GaAlTe3 (R32)

This crystal was built from GaAlS3 (R32; itself made from Ga2O3 by substitution) by replacing S by Te.

Method
r2SCAN: meta-GGA DFT (VASP), gave the structure
PBEsol: plane-wave DFT (VASP), relaxed for itself

Computing times, on virtual CPUs of a shared Intel Xeon server
Method | k-points | One run
r2SCAN (VASP) | 7×7×7 | not given
PBEsol (VASP) | 7×7×7 | not given
rMGGAC (VASP) | 7×7×7 | not given
r2SCAN+D3(BJ) (GPAW) | 7×7×7 | 3 min on 8 CPUs
HSE06 (VASP) | 6×6×6 | not given
One run is the wall time to compute the 10-atom cell from scratch, at fixed geometry with those k-points, plus any analysis of its bands, orbitals and charges, which differs between methods. HSE06 (VASP) takes its exact exchange from every second k-point along each axis.

The thermal expansion is from quasi-harmonic theory to first order, for the perfect crystal. Against 74 measured crystals, r2SCAN's mean coefficient was typically 10% off, and one time in ten 30% or more. PBEsol's was no worse, at 9% and 21%. The phonons were computed in supercells, with k-meshes of their own and a smearing of 0.3 eV. The learned potential's expansion is only a rough guide: typically 10% off PBEsol's, and at times a third or more. A metal's electrons add a small part, which the learned potential leaves out. The heat capacity is that of harmonic phonons and any free electrons at the static lattice, with the work of expansion. Against 65 measured crystals, the heat capacity in r2SCAN or PBEsol was typically 1.5% off, and one time in ten 5% or more.

Properties
Method | Formation energy (eV/atom) | Volume per atom (Å³) | Mean linear thermal expansion coefficient at 300 K (10⁻⁶/K) | Heat capacity at constant pressure at 300 K (J/(K·mol of atoms))
r2SCAN | −0.292 | 27.49 | 14.5 | 24.6
PBEsol | −0.233 | 26.89 | 13.0 | 24.5

It has no band gap in r2SCAN, and the states at the Fermi level are mainly Te p. It has none in HSE06 either. rMGGAC in the program VASP disagrees on the band gap, giving 0.44 eV.

Stability
At 0 K, r2SCAN finds no imaginary vibration at the zone centre.

Structure
The crystal is trigonal (R32). Its primitive cell in fractional coordinates:
a, b, c = 7.57, 7.57, 7.57 Å; α, β, γ = 55.53°, 55.53°, 55.53°
Al 0.1 0.1 0.1
Al 0.9 0.9 0.9
Te 0 0.7007 0.2993
Te 0.7007 0.2993 0
Te 0.2993 0 0.7007
Te 0.5 0.8079 0.1921
Te 0.1921 0.5 0.8079
Te 0.8079 0.1921 0.5
Ga 0.3998 0.3998 0.3998
Ga 0.6002 0.6002 0.6002